Relaxed structures: ZrTiTe3

In ZrTiTe3, a fraction x of the Zr atoms was replaced by Hf. Every composition used one cell of 10 atoms with 2 of these sites, and the atoms and the lattice relaxed.

ZrTiTe3 (P21/m), relaxed in PBEsol (VASP):
{"group": "P2_1/m", "cell": {"a": 6.943, "b": 3.81, "c": 9.873, "beta": 104.32}, "sites": [["Te", "2e", 0.0143, 0.25, 0.8029], ["Te", "2e", 0.2363, 0.25, 0.5059], ["Te", "2e", 0.4922, 0.25, 0.1817], ["Ti", "2e", 0.3775, 0.75, 0.3566], ["Zr", "2e", 0.2265, 0.75, 0.0026]]}

ZrTiTe3 (P21/m), relaxed in SOGGA (VASP):
{"group": "P2_1/m", "cell": {"a": 6.881, "b": 3.77, "c": 9.835, "beta": 104.31}, "sites": [["Te", "2e", 0.0139, 0.25, 0.8016], ["Te", "2e", 0.2317, 0.25, 0.5066], ["Te", "2e", 0.4951, 0.25, 0.1844], ["Ti", "2e", 0.3789, 0.75, 0.3584], ["Zr", "2e", 0.2282, 0.75, 0.0028]]}

HfZrTi2Te6 (Pm), relaxed in PBEsol (VASP):
{"group": "Pm", "cell": {"a": 6.957, "b": 3.807, "c": 9.818, "beta": 104.33}, "sites": [["Hf", "1b", 0.2228, 0.5, 0.0027], ["Te", "1a", 0.0176, 0, 0.8025], ["Te", "1a", 0.2369, 0, 0.5064], ["Te", "1a", 0.4887, 0, 0.1774], ["Te", "1b", 0.5069, 0.5, 0.8212], ["Te", "1b", 0.7632, 0.5, 0.494], ["Te", "1b", 0.9873, 0.5, 0.1979], ["Ti", "1a", 0.6221, 0, 0.6444], ["Ti", "1b", 0.3777, 0.5, 0.3565], ["Zr", "1a", 0.7769, 0, 0.9971]]}

HfZrTi2Te6 (Pm), relaxed in SOGGA (VASP):
{"group": "Pm", "cell": {"a": 6.898, "b": 3.767, "c": 9.779, "beta": 104.3}, "sites": [["Hf", "1b", 0.2239, 0.5, 0.0029], ["Te", "1a", 0.017, 0, 0.8009], ["Te", "1a", 0.2325, 0, 0.5071], ["Te", "1a", 0.4917, 0, 0.18], ["Te", "1b", 0.5041, 0.5, 0.8187], ["Te", "1b", 0.7676, 0.5, 0.4932], ["Te", "1b", 0.9874, 0.5, 0.1994], ["Ti", "1a", 0.6206, 0, 0.6426], ["Ti", "1b", 0.3792, 0.5, 0.3582], ["Zr", "1a", 0.7758, 0, 0.9969]]}

HfTiTe3 (P21/m), relaxed in SOGGA (VASP):
{"group": "P2_1/m", "cell": {"a": 6.912, "b": 3.761, "c": 9.728, "beta": 104.29}, "sites": [["Hf", "2e", 0.2199, 0.75, 0.0032], ["Te", "2e", 0.0156, 0.25, 0.7997], ["Te", "2e", 0.2331, 0.25, 0.5074], ["Te", "2e", 0.4923, 0.25, 0.1768], ["Ti", "2e", 0.3796, 0.75, 0.3571]]}
